Relaxed structures: Cr2GaC

In Cr2GaC, one Cr atom in 16 was replaced by Co or Cu. All runs used one cell of 32 atoms, in which the atoms and the lattice relaxed.

Co substituting for Cr in Cr2GaC (P63/mmc), 1 in 16, spin-polarized, relaxed in PBEsol:
{"group": "P3m1", "cell": {"a": 5.673, "c": 12.345}, "sites": [["C", "1b", "1/3", "2/3", 0.5016], ["C", "1b", "1/3", "2/3", 0.9984], ["C", "3d", 0.3295, 0.1647, 0.5016], ["C", "3d", 0.3334, 0.1667, 0.0001], ["Co", "1a", 0, 0, 0.5871], ["Cr", "1a", 0, 0, 0.9156], ["Cr", "1c", "2/3", "1/3", 0.0855], ["Cr", "1c", "2/3", "1/3", 0.4137], ["Cr", "3d", 0.1655, 0.3309, 0.4159], ["Cr", "3d", 0.1675, 0.335, 0.0845], ["Cr", "3d", 0.5012, 0.0023, 0.9147], ["Cr", "3d", 0.5033, 0.0065, 0.5835], ["Ga", "1a", 0, 0, 0.25], ["Ga", "1c", "2/3", "1/3", 0.7492], ["Ga", "3d", 0.0009, 0.5005, 0.2501], ["Ga", "3d", 0.1642, 0.3284, 0.7493]]}

Cu substituting for Cr in Cr2GaC (P63/mmc), 1 in 16, spin-polarized, relaxed in PBEsol (doubtful):
{"group": "P3m1", "cell": {"a": 5.679, "c": 12.401}, "sites": [["C", "1b", "1/3", "2/3", 0.5003], ["C", "1b", "1/3", "2/3", 0.9998], ["C", "3d", 0.3307, 0.1654, 0.4996], ["C", "3d", 0.3327, 0.1664, 0.0001], ["Cr", "1a", 0, 0, 0.915], ["Cr", "1c", "2/3", "1/3", 0.0848], ["Cr", "1c", "2/3", "1/3", 0.4118], ["Cr", "3d", 0.1645, 0.329, 0.4148], ["Cr", "3d", 0.1669, 0.3339, 0.0845], ["Cr", "3d", 0.5006, 0.0012, 0.9159], ["Cr", "3d", 0.5047, 0.0094, 0.5804], ["Cu", "1a", 0, 0, 0.601], ["Ga", "1a", 0, 0, 0.2493], ["Ga", "1c", "2/3", "1/3", 0.7483], ["Ga", "3d", 0.001, 0.5005, 0.2489], ["Ga", "3d", 0.1689, 0.3378, 0.7524]]}

Cu substituting for Cr in Cr2GaC (P63/mmc), 1 in 16, spin-polarized, relaxed in r2SCAN (doubtful):
{"group": "P3m1", "cell": {"a": 5.792, "c": 12.602}, "sites": [["C", "1b", "1/3", "2/3", 0.5021], ["C", "1b", "1/3", "2/3", 0.9995], ["C", "3d", 0.3335, 0.1667, 0.5015], ["C", "3d", 0.3391, 0.1695, 0.0025], ["Cr", "1a", 0, 0, 0.9103], ["Cr", "1c", "2/3", "1/3", 0.0951], ["Cr", "1c", "2/3", "1/3", 0.4031], ["Cr", "3d", 0.1652, 0.3304, 0.4177], ["Cr", "3d", 0.1663, 0.3326, 0.0824], ["Cr", "3d", 0.5009, 0.0018, 0.9141], ["Cr", "3d", 0.5037, 0.0073, 0.5807], ["Cu", "1a", 0, 0, 0.6011], ["Ga", "1a", 0, 0, 0.2489], ["Ga", "1c", "2/3", "1/3", 0.7467], ["Ga", "3d", 0.0175, 0.5087, 0.2496], ["Ga", "3d", 0.1708, 0.3415, 0.7493]]}
